HfTaCSi (P4/mmm)

The starting structure is that of TaC (Fm-3m), with 1/2 of the C replaced by Si and 1/2 of the Ta replaced by Hf in one ordered arrangement.

How was it computed?
We optimised the atoms and lattice with plane-wave PBE in GPAW, keeping the symmetry. For comparison we relaxed it with the machine-learned potential MACE-MPA-0.

Computing times, on virtual CPUs of a shared server
Method | k-points | One run
PBE (GPAW) | 11×11×8 | 80 s on 2 CPUs
MACE-MPA-0 | n/a | under 1 s on 1 CPU
One run is the wall time to compute the 4-atom cell from scratch, at fixed geometry with those k-points, plus any analysis of its bands, orbitals and charges, which differs between methods.

A machine-learned potential finds that this structure, once disturbed, distorts and gains at least 184 meV per atom. The density of states is a broadened average over interpolated bands, and can be 20% or more from the value at the Fermi level itself. The formation energy's elemental references include diamond-cubic C. The Fermi velocity is from interpolated bands, which at times puts it 10 to 20% too low.

Where are the atoms?
The crystal is tetragonal (P4/mmm). Its primitive cell in fractional coordinates:
a, b, c = 3.476, 3.476, 4.963 Å; α, β, γ = 90°, 90°, 90°
C 0 0 0.5
Si 0.5 0.5 0
Hf 0.5 0.5 0.5
Ta 0 0 0

What does the calculation predict?
Property | PBE | MACE-MPA-0
Formation energy (eV/atom) | −0.189 | −0.236
Volume per atom (Å³) | 15.00 | 14.81
Bulk modulus (GPa) | n/a | 187
Density of states at E_F (states/eV per atom) | 0.39 | n/a
Mean Fermi velocity (10⁵ m/s) | 5.7 | n/a

It has no band gap in PBE, and the states at the Fermi level are mainly Ta d and Hf d.

What is known of its stability?
At 0 K, MACE-MPA-0 finds it unstable, with imaginary vibration at the zone centre (down to 110i cm⁻¹).